Relaxed structures: Ca4Ag2Ga

Films of Ca4Ag2Ga with (10-11) faces were cut to different thicknesses. Each has the bulk's composition, and bare surfaces. Indices refer to the conventional cell of the ordered crystal (R-3m). The in-plane lattice was held at the bulk's, and all atoms relaxed.

Ca4Ag2Ga (R-3m), relaxed in PBEsol:
{"group": "R-3m", "cell": {"a": 5.138, "c": 24.858}, "sites": [["Ag", "6c", 0, 0, 0.2523], ["Ca", "6c", 0, 0, 0.1249], ["Ca", "6c", 0, 0, 0.3757], ["Ga", "3a", 0, 0, 0]]}

Ca4Ag2Ga (R-3m), relaxed in r2SCAN+D3(BJ):
{"group": "R-3m", "cell": {"a": 5.145, "c": 24.938}, "sites": [["Ag", "6c", 0, 0, 0.2521], ["Ca", "6c", 0, 0, 0.1249], ["Ca", "6c", 0, 0, 0.3756], ["Ga", "3a", 0, 0, 0]]}

The (10-11) surface of Ca4Ag2Ga (R-3m), 4.4 Å film, relaxed in r2SCAN:
7
Lattice="8.9223 0.0101 0 -1.5149 4.9636 0 0 0 16.2909" pbc="T T F"
Ca 0.971 0.296 6.402
Ca 2.979 3.622 7.311
Ag 5.925 4.521 7.864
Ga 0.003 2.714 8.145
Ag 3.004 0.917 8.427
Ca 5.95 1.816 8.98
Ca 0.55 0.168 9.889

The (10-11) surface of Ca4Ag2Ga (R-3m), 4.4 Å film, relaxed in PBEsol:
7
Lattice="8.8009 0 0 -1.4999 4.9143 0 0 0 16.2909" pbc="T T F"
Ca 0.95 0.29 6.398
Ca 2.962 3.59 7.276
Ag 5.858 4.474 7.889
Ga 0 2.686 8.145
Ag 2.943 0.898 8.402
Ca 5.839 1.782 9.015
Ca 0.55 0.168 9.892

The (10-11) surface of Ca4Ag2Ga (R-3m), 4.4 Å film, relaxed in r2SCAN+D3(BJ):
7
Lattice="8.8276 0.0047 0 -1.5018 4.9207 0 0 0 16.2909" pbc="T T F"
Ca 0.922 0.281 6.37
Ca 2.975 3.597 7.227
Ag 5.872 4.482 7.921
Ga 0.001 2.69 8.145
Ag 2.959 0.903 8.37
Ca 5.856 1.787 9.064
Ca 0.583 0.178 9.92

The (10-11) surface of Ca4Ag2Ga (R-3m), 8.8 Å film, relaxed in r2SCAN:
14
Lattice="8.9223 0.0101 0 -1.5149 4.9636 0 0 0 20.671" pbc="T T F"
Ca 1.284 0.392 6.499
Ag 5.926 4.522 7.328
Ca 2.956 3.615 7.528
Ga 0.047 2.727 8.068
Ca 6.034 1.842 8.689
Ag 2.973 0.907 9.063
Ca 0.063 0.019 9.856
Ca 1.461 3.159 10.815
Ag 7.474 2.281 11.608
Ca 4.412 1.347 11.982
Ga 1.477 0.451 12.603
Ca 5.975 4.537 13.143
Ag 3.006 3.63 13.343
Ca 0.24 2.786 14.172

The (10-11) surface of Ca4Ag2Ga (R-3m), 8.8 Å film, relaxed in PBEsol:
14
Lattice="8.8009 0 0 -1.4999 4.9143 0 0 0 20.671" pbc="T T F"
Ca 1.286 0.393 6.527
Ag 5.866 4.476 7.364
Ca 2.916 3.576 7.541
Ga 0.018 2.692 8.086
Ca 5.92 1.807 8.712
Ag 2.906 0.887 9.083
Ca 0.041 0.012 9.874
Ca 1.459 3.131 10.797
Ag 7.395 2.257 11.588
Ca 4.381 1.337 11.959
Ga 1.482 0.452 12.585
Ca 5.885 4.482 13.13
Ag 2.935 3.582 13.307
Ca 0.214 2.751 14.144

The (10-11) surface of Ca4Ag2Ga (R-3m), 8.8 Å film, relaxed in r2SCAN+D3(BJ):
14
Lattice="8.8276 0.0047 0 -1.5018 4.9207 0 0 0 20.671" pbc="T T F"
Ca 1.267 0.387 6.49
Ag 5.863 4.479 7.338
Ca 2.924 3.582 7.516
Ga 0.035 2.7 8.076
Ca 5.951 1.816 8.707
Ag 2.922 0.892 9.062
Ca 0.041 0.013 9.869
Ca 1.465 3.137 10.802
Ag 7.411 2.262 11.609
Ca 4.383 1.338 11.964
Ga 1.471 0.449 12.595
Ca 5.908 4.493 13.155
Ag 2.969 3.596 13.333
Ca 0.239 2.763 14.181

The (10-11) surface of Ca4Ag2Ga (R-3m), 13.1 Å film, relaxed in r2SCAN:
21
Lattice="8.9223 0.0101 0 -1.5149 4.9636 0 0 0 25.0512" pbc="T T F"
Ca 1.215 0.371 6.528
Ag 5.84 4.495 7.249
Ca 2.896 3.597 7.56
Ga 0.016 2.718 8.102
Ca 5.987 1.827 8.576
Ag 2.908 0.888 9.082
Ca 7.394 4.97 9.832
Ca 1.466 3.16 10.871
Ag 7.454 2.275 11.424
Ca 4.466 1.363 11.894
Ga 1.521 0.464 12.526
Ca 5.984 4.539 13.157
Ag 2.995 3.627 13.627
Ca 0.062 2.732 14.18
Ca 3.056 0.933 15.22
Ag 0.134 0.041 15.969
Ca 4.463 4.075 16.475
Ga 1.511 3.174 16.949
Ca 7.554 2.305 17.491
Ag 4.609 1.407 17.803
Ca 1.827 0.558 18.523

The (10-11) surface of Ca4Ag2Ga (R-3m), 13.1 Å film, relaxed in PBEsol:
21
Lattice="8.8009 0 0 -1.4999 4.9143 0 0 0 25.0512" pbc="T T F"
Ca 1.215 0.371 6.569
Ag 5.778 4.449 7.318
Ca 2.849 3.555 7.578
Ga -0.012 2.682 8.15
Ca 5.865 1.79 8.632
Ag 2.842 0.867 9.121
Ca 7.273 4.906 9.86
Ca 1.469 3.134 10.879
Ag 7.375 2.251 11.428
Ca 4.415 1.348 11.911
Ga 1.5 0.458 12.526
Ca 5.885 4.482 13.14
Ag 2.925 3.579 13.623
Ca 0.031 2.696 14.172
Ca 3.028 0.924 15.191
Ag 0.157 0.048 15.931
Ca 4.436 4.04 16.419
Ga 1.512 3.148 16.901
Ca 7.452 2.274 17.474
Ag 4.523 1.38 17.733
Ca 1.784 0.545 18.482

The (10-11) surface of Ca4Ag2Ga (R-3m), 13.1 Å film, relaxed in r2SCAN+D3(BJ):
21
Lattice="8.8276 0.0047 0 -1.5018 4.9207 0 0 0 25.0512" pbc="T T F"
Ca 1.211 0.37 6.532
Ag 5.784 4.455 7.275
Ca 2.867 3.565 7.566
Ga 0.007 2.692 8.123
Ca 5.905 1.802 8.617
Ag 2.865 0.874 9.103
Ca 7.3 4.918 9.849
Ca 1.469 3.138 10.872
Ag 7.388 2.255 11.438
Ca 4.427 1.351 11.901
Ga 1.505 0.459 12.526
Ca 5.908 4.493 13.15
Ag 2.947 3.589 13.613
Ca 0.038 2.701 14.179
Ca 3.035 0.926 15.202
Ag 0.145 0.044 15.948
Ca 4.43 4.042 16.434
Ga 1.5 3.147 16.928
Ca 7.468 2.279 17.486
Ag 4.551 1.389 17.776
Ca 1.799 0.549 18.519
